Relaxed structures: AuCl3

A uniaxial stress strained AuCl3 along [100]. Positive strain is tensile. The atoms and the rest of the lattice relaxed, so that the only stress is the imposed one.

AuCl3 (P21/c), relaxed in HSE06+D3 (VASP):
{"group": "P2_1/c", "cell": {"a": 6.72, "b": 11.239, "c": 6.657, "beta": 114.9}, "sites": [["Au", "4e", 0.0454, 0.5857, 0.7298], ["Cl", "4e", 0.1711, 0.1581, 0.6176], ["Cl", "4e", 0.254, 0.5055, 0.5565], ["Cl", "4e", 0.3408, 0.6681, 0.9996]]}

AuCl3 (P21/c), relaxed in rev-vdW-DF2 (Quantum ESPRESSO):
{"group": "P2_1/c", "cell": {"a": 6.452, "b": 11.046, "c": 6.476, "beta": 114.05}, "sites": [["Au", "4e", 0.0399, 0.588, 0.7375], ["Cl", "4e", 0.1981, 0.1587, 0.6069], ["Cl", "4e", 0.2672, 0.5068, 0.5613], ["Cl", "4e", 0.3443, 0.6742, 0.0217]]}

AuCl3 (P21/c), -0.5% uniaxial strain along [100], relaxed in HSE06+D3 (VASP):
{"group": "P2_1/c", "cell": {"a": 6.677, "b": 11.191, "c": 6.704, "beta": 115.02}, "sites": [["Au", "4e", 0.0468, 0.5859, 0.7289], ["Cl", "4e", 0.1703, 0.1584, 0.6188], ["Cl", "4e", 0.2555, 0.5054, 0.5556], ["Cl", "4e", 0.3448, 0.6688, 0.9968]]}

AuCl3 (P21/c), -0.5% uniaxial strain along [100], relaxed in rev-vdW-DF2 (Quantum ESPRESSO):
{"group": "P2_1/c", "cell": {"a": 6.42, "b": 11.047, "c": 6.486, "beta": 113.97}, "sites": [["Au", "4e", 0.0393, 0.588, 0.7371], ["Cl", "4e", 0.2004, 0.1585, 0.6077], ["Cl", "4e", 0.2683, 0.5068, 0.5616], ["Cl", "4e", 0.3442, 0.6744, 0.0211]]}

AuCl3 (P21/c), -0.5% uniaxial strain along [100], relaxed in r2SCAN+D3(BJ) (VASP):
{"group": "P2_1/c", "cell": {"a": 6.444, "b": 10.934, "c": 6.379, "beta": 112.95}, "sites": [["Au", "4e", 0.0359, 0.5881, 0.7371], ["Cl", "4e", 0.2018, 0.1606, 0.6077], ["Cl", "4e", 0.2648, 0.5048, 0.5625], ["Cl", "4e", 0.3336, 0.6717, 0.0221]]}

AuCl3 (P21/c), -1% uniaxial strain along [100], relaxed in HSE06+D3 (VASP):
{"group": "P2_1/c", "cell": {"a": 6.644, "b": 11.232, "c": 6.671, "beta": 114.71}, "sites": [["Au", "4e", 0.0448, 0.5858, 0.7291], ["Cl", "4e", 0.1748, 0.158, 0.6188], ["Cl", "4e", 0.2565, 0.5055, 0.5565], ["Cl", "4e", 0.3418, 0.6687, 0.9982]]}

AuCl3 (P21/c), -1% uniaxial strain along [100], relaxed in rev-vdW-DF2 (Quantum ESPRESSO):
{"group": "P2_1/c", "cell": {"a": 6.388, "b": 11.05, "c": 6.496, "beta": 113.9}, "sites": [["Au", "4e", 0.0388, 0.5881, 0.7368], ["Cl", "4e", 0.2025, 0.1583, 0.6085], ["Cl", "4e", 0.2694, 0.5067, 0.562], ["Cl", "4e", 0.344, 0.6747, 0.0207]]}

AuCl3 (P21/c), -1% uniaxial strain along [100], relaxed in r2SCAN+D3(BJ) (VASP):
{"group": "P2_1/c", "cell": {"a": 6.411, "b": 10.932, "c": 6.389, "beta": 112.84}, "sites": [["Au", "4e", 0.0353, 0.5881, 0.7367], ["Cl", "4e", 0.2042, 0.1605, 0.6087], ["Cl", "4e", 0.2659, 0.5046, 0.5629], ["Cl", "4e", 0.3331, 0.6718, 0.0215]]}

AuCl3 (P21/c), -1.5% uniaxial strain along [100], relaxed in HSE06+D3 (VASP):
{"group": "P2_1/c", "cell": {"a": 6.608, "b": 11.215, "c": 6.689, "beta": 114.48}, "sites": [["Au", "4e", 0.0431, 0.5857, 0.7282], ["Cl", "4e", 0.1793, 0.158, 0.6216], ["Cl", "4e", 0.2578, 0.5051, 0.5578], ["Cl", "4e", 0.3397, 0.6683, 0.9978]]}

AuCl3 (P21/c), -1.5% uniaxial strain along [100], relaxed in rev-vdW-DF2 (Quantum ESPRESSO):
{"group": "P2_1/c", "cell": {"a": 6.356, "b": 11.053, "c": 6.505, "beta": 113.82}, "sites": [["Au", "4e", 0.0383, 0.5881, 0.7365], ["Cl", "4e", 0.2047, 0.1581, 0.6092], ["Cl", "4e", 0.2705, 0.5066, 0.5623], ["Cl", "4e", 0.3439, 0.675, 0.0204]]}

AuCl3 (P21/c), -1.5% uniaxial strain along [100], relaxed in r2SCAN+D3(BJ) (VASP) (doubtful: the cells may differ in a second way, such as a distortion that only some of them made, so their differences needn't come from the stated change):
{"group": "P2_1/c", "cell": {"a": 6.381, "b": 11.003, "c": 6.304, "beta": 111.76}, "sites": [["Au", "4e", 0.0271, 0.5881, 0.7367], ["Cl", "4e", 0.2188, 0.161, 0.6117], ["Cl", "4e", 0.2664, 0.5035, 0.5681], ["Cl", "4e", 0.3179, 0.6711, 0.0266]]}

AuCl3 (P21/c), -1.5% uniaxial strain along [100], other dimensions held, relaxed in HSE06+D3 (VASP):
{"group": "P2_1/c", "cell": {"a": 6.61, "b": 11.25, "c": 6.605, "beta": 113.95}, "sites": [["Au", "4e", 0.0417, 0.586, 0.7296], ["Cl", "4e", 0.181, 0.1586, 0.618], ["Cl", "4e", 0.257, 0.5049, 0.5573], ["Cl", "4e", 0.3363, 0.6684, 0.0004]]}

AuCl3 (P21/c), -1.5% uniaxial strain along [100], other dimensions held, relaxed in rev-vdW-DF2 (Quantum ESPRESSO):
{"group": "P2_1/c", "cell": {"a": 6.356, "b": 11.046, "c": 6.46, "beta": 113.71}, "sites": [["Au", "4e", 0.0372, 0.5883, 0.7375], ["Cl", "4e", 0.2065, 0.1583, 0.6077], ["Cl", "4e", 0.2705, 0.5067, 0.563], ["Cl", "4e", 0.342, 0.6751, 0.0234]]}

AuCl3 (P21/c), -1.5% uniaxial strain along [100], other dimensions held, relaxed in r2SCAN+D3(BJ) (VASP):
{"group": "P2_1/c", "cell": {"a": 6.379, "b": 10.937, "c": 6.365, "beta": 112.93}, "sites": [["Au", "4e", 0.0341, 0.5881, 0.7374], ["Cl", "4e", 0.2072, 0.1602, 0.6082], ["Cl", "4e", 0.2671, 0.5051, 0.5642], ["Cl", "4e", 0.3322, 0.6724, 0.0246]]}
